Relaxed structures: TeO2

Biaxial strain was applied to TeO2 in the (100) plane. Positive strain is tensile. The atoms and the rest of the lattice relaxed, so that the only stress is the imposed one.

TeO2 (P41212), -3% biaxial strain in the (100) plane, relaxed in PBEsol (VASP):
{"group": "P2_12_12_1", "cell": {"a": 4.676, "b": 4.977, "c": 7.224}, "sites": [["O", "4a", 0.0106, 0.1322, 0.9297], ["O", "4a", 0.0918, 0.7314, 0.1765], ["Te", "4a", 0.2408, 0.5165, 0.3757]]}

TeO2 (P41212), -1.5% biaxial strain in the (100) plane, relaxed in PBEsol (VASP):
{"group": "P2_12_12_1", "cell": {"a": 4.749, "b": 4.899, "c": 7.336}, "sites": [["O", "4a", 0.0047, 0.1369, 0.9304], ["O", "4a", 0.1001, 0.7396, 0.1787], ["Te", "4a", 0.2364, 0.5168, 0.3754]]}

TeO2 (P41212), +1.5% biaxial strain in the (100) plane, relaxed in PBEsol (VASP):
{"group": "P2_12_12_1", "cell": {"a": 4.743, "b": 4.893, "c": 7.559}, "sites": [["O", "4a", 0.0101, 0.134, 0.4345], ["O", "4a", 0.1034, 0.7456, 0.6829], ["Te", "4a", 0.2306, 0.5225, 0.8753]]}

TeO2 (P41212), +3% biaxial strain in the (100) plane, relaxed in PBEsol (VASP):
{"group": "P2_12_12_1", "cell": {"a": 4.667, "b": 4.966, "c": 7.671}, "sites": [["O", "4a", 0.0218, 0.1268, 0.4379], ["O", "4a", 0.0985, 0.7426, 0.6848], ["Te", "4a", 0.2287, 0.5271, 0.8757]]}

TeO2 (P41212), +3% biaxial strain in the (100) plane, other dimensions held, relaxed in PBEsol (VASP):
{"group": "P2_12_12_1", "cell": {"a": 4.821, "b": 4.966, "c": 7.671}, "sites": [["O", "4a", 0.0128, 0.137, 0.4368], ["O", "4a", 0.1022, 0.751, 0.6856], ["Te", "4a", 0.2223, 0.5309, 0.875]]}
